Relaxed structures: MnVO4

Films of MnVO4 with (100) faces were cut to different thicknesses. Each has the bulk's composition, and bare surfaces. Indices refer to the conventional cell of the ordered crystal (Pmn21). The in-plane lattice was held at the bulk's, and all atoms relaxed.

The (100) surface of MnVO4 (Pmn21), 4.3 Å film, spin-polarized, relaxed in PBE:
18
Lattice="9.3408 0 0 0 4.7692 0 0 0 15.8648" pbc="T T F"
O 7.821 1.993 5.204
O 4.669 3.129 6.27
O 2.002 0.831 6.547
O 9.331 3.875 6.486
Mn 3.551 4.525 6.511
V 8.28 2.585 6.611
V 1.202 0.13 7.932
O 4.47 0.747 7.932
O 9.016 1.458 7.932
Mn 5.106 2.505 7.932
O 6.975 3.021 7.932
O 2.414 3.572 7.932
O 2.002 0.831 9.318
V 8.28 2.585 9.254
O 9.331 3.875 9.379
Mn 3.551 4.525 9.354
O 4.669 3.129 9.595
O 7.821 1.993 10.661

The (100) surface of MnVO4 (Pmn21), 5.7 Å film, spin-polarized, relaxed in PBE:
24
Lattice="9.3408 0 0 0 4.7692 0 0 0 17.2972" pbc="T T F"
O 7.909 2.081 5.55
O 2.553 0.847 6.096
O 0.335 4.098 6.326
O 5.039 2.912 6.393
Mn 4.035 4.365 6.443
V 8.582 2.759 6.828
V 1.48 0.279 7.263
O 0.252 1.611 7.676
O 4.748 0.551 7.844
Mn 5.725 2.124 7.894
O 2.551 3.76 7.863
O 7.315 3.228 7.997
O 2.025 0.843 9.3
O 6.789 1.375 9.435
Mn 3.615 4.509 9.403
O 4.593 2.935 9.454
O 9.088 3.996 9.621
V 7.86 2.663 10.034
V 0.759 0.374 10.47
O 4.302 0.527 10.904
Mn 5.306 1.981 10.855
O 9.006 1.713 10.971
O 6.787 3.232 11.201
O 1.432 4.466 11.747

The (100) surface of MnVO4 (Pmn21), 7.2 Å film, spin-polarized, relaxed in PBE:
30
Lattice="9.3408 0 0 0 4.7692 0 0 0 18.7296" pbc="T T F"
O 7.931 2.043 5.248
O 2.2 0.967 6.443
O 4.681 2.956 6.438
O 0.2 4.039 6.443
Mn 3.641 4.385 6.54
V 8.395 2.726 6.616
V 1.184 0.293 7.604
O 7.072 3.243 7.66
O 4.439 0.617 7.934
O 9.093 1.565 7.869
Mn 5.468 2.201 7.911
O 2.403 3.716 7.961
O 1.846 0.901 9.365
O 6.53 1.496 9.365
V 8.217 2.5 9.365
O 4.617 3.096 9.365
O 9.142 3.878 9.365
Mn 3.429 4.548 9.365
O 4.439 0.617 10.796
Mn 5.468 2.201 10.819
O 2.403 3.716 10.769
O 9.093 1.565 10.861
V 1.184 0.293 11.126
O 7.072 3.243 11.07
V 8.395 2.726 12.114
Mn 3.641 4.385 12.19
O 2.2 0.967 12.286
O 4.681 2.956 12.292
O 0.2 4.039 12.287
O 7.931 2.043 13.482

The (100) surface of MnVO4 (Pmn21), 8.6 Å film, spin-polarized, relaxed in PBE:
36
Lattice="9.3408 0 0 0 4.7692 0 0 0 20.162" pbc="T T F"
O 8.075 2.178 5.324
O 2.882 0.789 5.905
O 0.567 4.103 6.156
O 5.314 2.832 6.419
Mn 4.306 4.288 6.377
V 8.796 2.783 6.611
V 1.758 0.3 7.062
O 0.486 1.62 7.349
O 2.772 3.718 7.705
O 4.907 0.494 7.875
Mn 5.912 2.091 7.963
O 7.602 3.121 7.958
O 2.251 0.973 8.955
Mn 3.754 4.48 9.251
O 4.89 3.025 9.405
O 6.81 1.457 9.588
O 9.336 4.266 9.581
V 8.133 2.79 9.847
V 1.208 0.405 10.315
O 0.005 1.882 10.581
O 2.53 3.842 10.574
O 4.451 0.64 10.757
Mn 5.587 2.095 10.911
O 7.089 3.358 11.208
O 1.738 0.737 12.204
Mn 3.429 4.476 12.199
O 4.434 2.878 12.287
O 6.569 1.333 12.457
O 8.855 4.004 12.813
V 7.583 2.685 13.1
V 0.545 0.398 13.551
O 4.027 0.447 13.743
Mn 5.035 1.904 13.785
O 8.774 1.719 14.006
O 6.459 3.173 14.257
O 1.266 4.563 14.838
